Computed properties of SrSbP (P4/nmm)

This crystal was modelled from SrSnP (P4/nmm) by replacing Sn by Sb.

r2SCAN: meta-GGA DFT (VASP), gave the structure
PBEsol: plane-wave DFT (VASP), relaxed for itself
SevenNet-l3i5: machine-learned potential, relaxed for itself
PBE: plane-wave DFT (GPAW), relaxed for itself

Computing times, on virtual CPUs of a shared server
Method | k-points | One run
r2SCAN (VASP) | 9×9×4 | not given
r2SCAN (GPAW) | 9×9×4 | 3 min on 6 CPUs
PBEsol (VASP) | 9×9×4 | not given
PBE (GPAW) | 9×9×4 | 2.8 min on 2 CPUs
SCAN (GPAW) | 9×9×4 | 2.7 min on 8 CPUs
SevenNet-l3i5 | n/a | under 1 s on 1 CPU
One run is the wall time to compute the 6-atom cell from scratch, at fixed geometry with those k-points, plus any analysis of its bands, orbitals and charges, which differs between methods.

A machine-learned potential finds that this structure, once disturbed, distorts and gains at least 8 meV per atom. The density of states is a broadened average over interpolated bands, and can be 20% or more from the value at the Fermi level itself. The orbitals' densities at the program's own Fermi level add up to more than the r2SCAN density of states. Two such values in three are over 10% too low, and some by half. The formation energy's elemental references include orthorhombic P. A review of the runs doubts the density of states, as the k-mesh, or the interpolation on it, may be too coarse.

Property | r2SCAN | PBEsol | SevenNet-l3i5 | PBE
Formation energy (eV/atom) | −0.819 | −0.689 | −0.713 | −0.695
Volume per atom (Å³) | 29.06 | 28.09 | 29.18 | 29.33
Bulk modulus (GPa) | n/a | n/a | 48 | n/a
Density of states at E_F (states/eV per atom) | 0.09 | 0.09 | n/a | 0.10
Highest phonon at Γ (cm⁻¹) | n/a | 354 | 342 | n/a

It has no band gap in r2SCAN, and the states at the Fermi level are mainly Sb p. With 12×12×6 k-points in place of 9×9×4, r2SCAN gives a density of states at E_F of 0.13 states/eV per atom.

At 0 K, PBEsol finds it unstable, with imaginary vibration at the zone centre (down to 76i cm⁻¹).

The crystal is tetragonal (P4/nmm). Its primitive cell in POSCAR format:
SrSbP
1.0
4.4456 0 0
0 4.4456 0
0 0 8.8229
P Sr Sb
2 2 2
Direct
0 0.5 0.3214
0.5 0 0.6786
0 0.5 0.666
0.5 0 0.334
0.5 0 0.958
0 0.5 0.042